Relaxed structures: TaAlSi

Films of TaAlSi with (0001) faces were cut to different thicknesses. Each has the bulk's composition, and bare surfaces. The in-plane lattice was held at the bulk's, and all atoms relaxed.

TaAlSi (P3212), relaxed in r2SCAN (VASP):
{"group": "P3_212", "cell": {"a": 4.875, "c": 6.739}, "sites": [["Al", "3a", 0.0146, 0.5073, 0], ["Si", "3a", 0.3594, 0.1797, 0], ["Ta", "3a", 0.1491, 0.2981, "1/3"]]}

TaAlSi (P3212), relaxed in PBEsol (GPAW):
{"group": "P3_212", "cell": {"a": 4.865, "c": 6.738}, "sites": [["Al", "3a", 0.0172, 0.5086, 0], ["Si", "3a", 0.3591, 0.1796, 0], ["Ta", "3a", 0.1488, 0.2977, "1/3"]]}

TaAlSi (P3212), relaxed in MS-B86bl (VASP):
{"group": "P3_212", "cell": {"a": 4.88, "c": 6.744}, "sites": [["Al", "3a", 0.019, 0.5095, 0], ["Si", "3a", 0.3616, 0.1808, 0], ["Ta", "3a", 0.1474, 0.2949, "1/3"]]}

The (0001) surface of TaAlSi (P3212), 6.7 Å film, relaxed in r2SCAN (VASP):
9
Lattice="4.8754 0 0 -2.4377 4.2222 0 0 0 17.4877" pbc="T T F"
Si 3.534 0.852 6.5
Al 1.066 2.151 6.506
Ta -1.418 3.644 6.584
Si 1.354 0.782 8.744
Al -1.108 2.175 8.744
Ta 1.411 3.63 8.744
Ta 0.01 1.172 10.904
Si 2.505 2.634 10.988
Al -0.042 4.07 10.982

The (0001) surface of TaAlSi (P3212), 6.7 Å film, relaxed in PBEsol (GPAW):
9
Lattice="4.8648 0 0 -2.4324 4.2131 0 0 0 17.4877" pbc="T T F"
Si 3.507 0.851 6.505
Al 1.052 2.164 6.486
Ta -1.418 3.643 6.586
Si 1.36 0.785 8.744
Al -1.089 2.18 8.744
Ta 1.413 3.624 8.744
Ta 0.013 1.163 10.902
Si 2.491 2.612 10.983
Al -0.032 4.042 11.002

The (0001) surface of TaAlSi (P3212), 6.7 Å film, relaxed in MS-B86bl (VASP):
9
Lattice="4.8803 0 0 -2.4401 4.2264 0 0 0 17.4877" pbc="T T F"
Si 3.516 0.866 6.498
Al 1.053 2.168 6.493
Ta -1.439 3.659 6.589
Si 1.365 0.788 8.744
Al -1.088 2.189 8.744
Ta 1.432 3.644 8.744
Ta 0.01 1.151 10.899
Si 2.508 2.612 10.99
Al -0.036 4.054 10.994

The (0001) surface of TaAlSi (P3212), 9.0 Å film, relaxed in r2SCAN (VASP):
12
Lattice="4.8754 0 0 -2.4377 4.2222 0 0 0 19.7315" pbc="T T F"
Si 3.529 0.806 6.5
Al 1.029 2.015 6.482
Ta -1.433 3.523 6.623
Ta 1.382 3.534 8.658
Si 1.314 0.732 8.76
Al -1.128 2.081 8.816
Al 0.072 4.159 10.916
Si 2.46 2.718 10.972
Ta 0.068 1.258 11.073
Ta -1.33 3.701 13.108
Si 3.505 0.763 13.232
Al 1.208 2.324 13.25

The (0001) surface of TaAlSi (P3212), 9.0 Å film, relaxed in PBEsol (GPAW):
12
Lattice="4.8648 0 0 -2.4324 4.2131 0 0 0 19.7315" pbc="T T F"
Si 3.505 0.795 6.504
Al 1.018 2.028 6.46
Ta -1.433 3.519 6.627
Ta 1.391 3.525 8.659
Si 1.321 0.735 8.759
Al -1.105 2.082 8.815
Al 0.077 4.129 10.916
Si 2.456 2.701 10.973
Ta 0.075 1.246 11.072
Ta -1.331 3.694 13.105
Si 3.496 0.78 13.227
Al 1.185 2.318 13.272

The (0001) surface of TaAlSi (P3212), 9.0 Å film, relaxed in MS-B86bl (VASP):
12
Lattice="4.8803 0 0 -2.4401 4.2264 0 0 0 19.7315" pbc="T T F"
Si 3.507 0.792 6.495
Al 1.003 2.013 6.466
Ta -1.466 3.516 6.633
Ta 1.404 3.526 8.65
Si 1.324 0.727 8.757
Al -1.106 2.075 8.82
Al 0.09 4.147 10.911
Si 2.473 2.716 10.974
Ta 0.088 1.247 11.082
Ta -1.338 3.738 13.098
Si 3.508 0.793 13.237
Al 1.199 2.351 13.266

The (0001) surface of TaAlSi (P3212), 11.2 Å film, relaxed in r2SCAN (VASP):
15
Lattice="4.8754 0 0 -2.4377 4.2222 0 0 0 21.9753" pbc="T T F"
Si 3.519 0.852 6.509
Al 1.035 2.092 6.516
Ta -1.439 3.597 6.586
Ta 1.371 3.596 8.701
Si 1.335 0.765 8.765
Al -1.151 2.147 8.782
Ta 0 1.219 10.988
Si 2.438 2.671 10.988
Al 0 4.13 10.988
Si 3.541 0.765 13.211
Al 1.151 2.147 13.193
Ta -1.371 3.596 13.274
Ta 1.439 3.597 15.389
Si 1.356 0.852 15.467
Al -1.035 2.092 15.459

The (0001) surface of TaAlSi (P3212), 11.2 Å film, relaxed in PBEsol (GPAW):
15
Lattice="4.8648 0 0 -2.4324 4.2131 0 0 0 21.9753" pbc="T T F"
Si 3.487 0.843 6.513
Al 1.016 2.102 6.493
Ta -1.442 3.59 6.593
Ta 1.371 3.584 8.7
Si 1.332 0.767 8.765
Al -1.135 2.146 8.782
Ta 0 1.212 10.988
Si 2.432 2.661 10.988
Al 0 4.105 10.988
Si 3.533 0.767 13.211
Al 1.135 2.146 13.193
Ta -1.371 3.584 13.275
Ta 1.442 3.59 15.382
Si 1.378 0.843 15.462
Al -1.016 2.102 15.483

The (0001) surface of TaAlSi (P3212), 11.2 Å film, relaxed in MS-B86bl (VASP):
15
Lattice="4.8803 0 0 -2.4401 4.2264 0 0 0 21.9753" pbc="T T F"
Si 3.484 0.856 6.505
Al 1.001 2.102 6.499
Ta -1.48 3.603 6.598
Ta 1.382 3.599 8.694
Si 1.336 0.768 8.765
Al -1.137 2.151 8.783
Ta 0 1.21 10.988
Si 2.44 2.666 10.988
Al 0 4.117 10.988
Si 3.544 0.768 13.211
Al 1.137 2.151 13.193
Ta -1.382 3.599 13.281
Ta 1.48 3.603 15.377
Si 1.396 0.856 15.47
Al -1.001 2.102 15.476

The (0001) surface of TaAlSi (P3212), 13.5 Å film, relaxed in r2SCAN (VASP):
18
Lattice="4.8754 0 0 -2.4377 4.2222 0 0 0 24.2192" pbc="T T F"
Si 3.546 0.854 6.518
Al 1.056 2.062 6.51
Ta -1.406 3.573 6.597
Ta 1.389 3.577 8.68
Si 1.341 0.76 8.763
Al -1.131 2.133 8.803
Ta 0.049 1.25 11.013
Si 2.45 2.694 10.992
Al 0.051 4.155 10.965
Si 3.558 0.774 13.227
Ta -1.33 3.64 13.206
Al 1.187 2.189 13.254
Al -1.156 2.176 15.416
Si 1.328 0.781 15.456
Ta 1.355 3.636 15.539
Ta -0.046 1.218 17.622
Si 2.512 2.644 17.701
Al -0.124 4.106 17.709

The (0001) surface of TaAlSi (P3212), 13.5 Å film, relaxed in PBEsol (GPAW):
18
Lattice="4.8648 0 0 -2.4324 4.2131 0 0 0 24.2192" pbc="T T F"
Si 3.511 0.851 6.522
Al 1.034 2.081 6.487
Ta -1.412 3.575 6.603
Ta 1.391 3.573 8.68
Si 1.339 0.77 8.762
Al -1.114 2.139 8.803
Ta 0.05 1.248 11.015
Si 2.446 2.692 10.992
Al 0.051 4.137 10.964
Si 3.554 0.773 13.227
Ta -1.326 3.632 13.205
Al 1.176 2.188 13.255
Al -1.137 2.179 15.416
Si 1.336 0.774 15.457
Ta 1.357 3.631 15.539
Ta -0.043 1.203 17.616
Si 2.492 2.615 17.697
Al -0.113 4.068 17.732

The (0001) surface of TaAlSi (P3212), 13.5 Å film, relaxed in MS-B86bl (VASP):
18
Lattice="4.8803 0 0 -2.4401 4.2264 0 0 0 24.2192" pbc="T T F"
Si 3.51 0.859 6.516
Al 1.019 2.075 6.492
Ta -1.448 3.582 6.61
Ta 1.414 3.584 8.671
Si 1.351 0.769 8.76
Al -1.105 2.141 8.806
Ta 0.066 1.248 11.019
Si 2.463 2.697 10.993
Al 0.065 4.15 10.958
Si 3.567 0.784 13.226
Ta -1.327 3.659 13.2
Al 1.186 2.208 13.261
Al -1.138 2.199 15.413
Si 1.342 0.785 15.459
Ta 1.371 3.66 15.549
Ta -0.062 1.182 17.609
Si 2.499 2.611 17.703
Al -0.133 4.071 17.728
